Relaxed structures: AlIn5P2As3Sb

One point defect at a time was put into AlIn5P2As3Sb: P vacancy (next to 4 In); P vacancy (next to 1 Al and 3 In). The perfect cell has 36 atoms. Its lattice was held, and the atoms relaxed.

A neutral P vacancy (next to 4 In) in AlIn5P2As3Sb (P1), 36-atom cell, relaxed in r2SCAN:
35
Lattice="-6.9837 -6.3963 -3.693 -7.002 0.0233 7.381 -7.0029 6.4045 -3.6709" pbc="T T T"
In -10.455 0.019 -5.053
As -13.119 0.049 -4.925
As -9.629 -4.218 -2.607
In -6.973 -4.185 -2.52
In -6.9 4.223 -2.468
In -6.806 0.015 -2.372
Sb -9.613 0.099 -2.38
As -9.585 4.156 -2.406
Sb -16.766 0.027 -2.314
In -13.916 0.014 -2.342
P -13.152 -2.161 -1.207
In -10.586 -2.23 -1.174
P -6.103 -2.16 -1.195
In -3.54 -2.244 -1.194
P -12.958 2.171 -1.21
Al -10.564 2.248 -1.174
P -5.977 2.161 -1.192
Al -3.582 2.255 -1.177
As -16.802 -2.228 1.139
As -16.507 2.206 1.117
As -9.766 2.252 1.148
In -14.1 -2.199 1.181
In -6.955 -2.204 1.232
In -7.084 2.211 1.192
As -9.612 -2.257 1.268
In -13.77 2.285 1.268
In -10.461 -0.006 2.338
In -3.486 0.012 2.325
As -13.119 -0.027 2.448
As -6.141 0.012 2.447
P -12.955 -4.157 2.496
Al -10.548 -4.122 2.544
In -11.264 4.151 2.469
Sb -9.541 0.119 5.009
In -6.686 0 5.084

A neutral P vacancy (next to 4 In) in AlIn5P2As3Sb (P1), 36-atom cell, relaxed in PBE:
35
Lattice="-7.0589 -6.4632 -3.732 -7.0747 0.0181 7.4631 -7.0757 6.4726 -3.7166" pbc="T T T"
In -10.566 0.02 -5.109
As -13.26 0.05 -4.981
As -9.732 -4.264 -2.638
In -7.042 -4.227 -2.552
In -6.968 4.257 -2.498
In -14.063 0.014 -2.365
In -6.877 0.015 -2.392
Sb -9.717 0.104 -2.405
As -9.689 4.193 -2.437
Sb -16.947 0.034 -2.34
In -10.701 -2.253 -1.189
In -3.581 -2.266 -1.209
P -13.292 -2.182 -1.219
P -6.17 -2.185 -1.21
P -13.091 2.193 -1.229
P -6.035 2.178 -1.203
Al -10.682 2.27 -1.191
Al -3.624 2.276 -1.19
As -16.69 2.224 1.119
As -16.975 -2.261 1.159
In -14.239 -2.229 1.196
In -7.023 -2.236 1.241
In -7.153 2.24 1.201
As -9.871 2.275 1.151
As -9.715 -2.288 1.283
In -13.918 2.309 1.274
In -10.567 -0.008 2.363
In -3.52 0.009 2.351
P -13.089 -4.207 2.525
As -13.254 -0.028 2.481
As -6.206 0.008 2.468
In -11.367 4.196 2.5
Al -10.669 -4.167 2.573
In -6.757 -0.006 5.137
Sb -9.647 0.121 5.066

A neutral P vacancy (next to 1 Al and 3 In) in AlIn5P2As3Sb (P1), 36-atom cell, relaxed in r2SCAN:
35
Lattice="-6.9837 -6.3963 -3.693 -7.002 0.0233 7.381 -7.0029 6.4045 -3.6709" pbc="T T T"
In -10.56 -0.06 -5.035
As -13.201 0.08 -5.007
In -6.929 -4.207 -2.914
As -9.629 -4.228 -2.64
In -13.824 0.008 -2.368
In -6.839 0.032 -2.379
Sb -16.673 0.062 -2.413
Sb -9.663 0.127 -2.383
As -9.695 4.156 -2.392
In -7.023 4.214 -2.44
P -6.176 -2.214 -1.307
In -10.615 -2.241 -1.228
In -3.617 -2.19 -1.186
P -13.026 2.181 -1.197
P -6.052 2.182 -1.179
Al -10.639 2.262 -1.157
Al -3.679 2.264 -1.161
P -13.175 -2.184 -1.095
As -9.678 2.189 1.096
As -9.635 -2.158 1.235
In -6.952 -2.184 1.178
As -16.66 2.172 1.178
In -13.973 2.202 1.21
In -7.007 2.2 1.22
As -16.618 -2.259 1.317
In -13.9 -2.47 1.458
In -3.553 0.031 2.273
As -13.164 -0.036 2.439
In -10.528 0.058 2.377
Al -10.104 -4.119 2.508
As -6.186 0.032 2.513
P -13.188 4.3 2.51
In -10.627 4.143 2.585
Sb -9.628 0.169 5.02
In -6.787 0.242 5.174

A neutral P vacancy (next to 1 Al and 3 In) in AlIn5P2As3Sb (P1), 36-atom cell, relaxed in PBE:
35
Lattice="-7.0589 -6.4632 -3.732 -7.0747 0.0181 7.4631 -7.0757 6.4726 -3.7166" pbc="T T T"
In -10.67 -0.065 -5.089
As -13.341 0.077 -5.058
In -7.001 -4.242 -2.918
As -9.737 -4.272 -2.675
In -7.089 4.256 -2.475
In -13.974 0.01 -2.386
In -6.908 0.034 -2.405
Sb -16.856 0.06 -2.442
Sb -9.765 0.132 -2.408
As -9.795 4.191 -2.422
P -6.238 -2.227 -1.312
In -10.734 -2.262 -1.246
In -3.657 -2.209 -1.198
P -13.159 2.202 -1.211
P -6.113 2.206 -1.199
Al -10.756 2.282 -1.173
Al -3.724 2.29 -1.178
P -13.316 -2.206 -1.114
As -9.779 2.21 1.1
As -9.74 -2.188 1.248
In -7.027 -2.218 1.195
As -16.835 2.189 1.187
In -14.115 2.224 1.219
In -7.073 2.228 1.222
As -16.791 -2.294 1.332
In -14.034 -2.516 1.468
In -3.589 0.028 2.294
In -10.636 0.059 2.406
Al -10.223 -4.168 2.538
As -13.301 -0.045 2.466
As -6.25 0.032 2.53
P -13.325 4.344 2.534
In -10.742 4.181 2.613
Sb -9.73 0.173 5.08
In -6.852 0.238 5.219
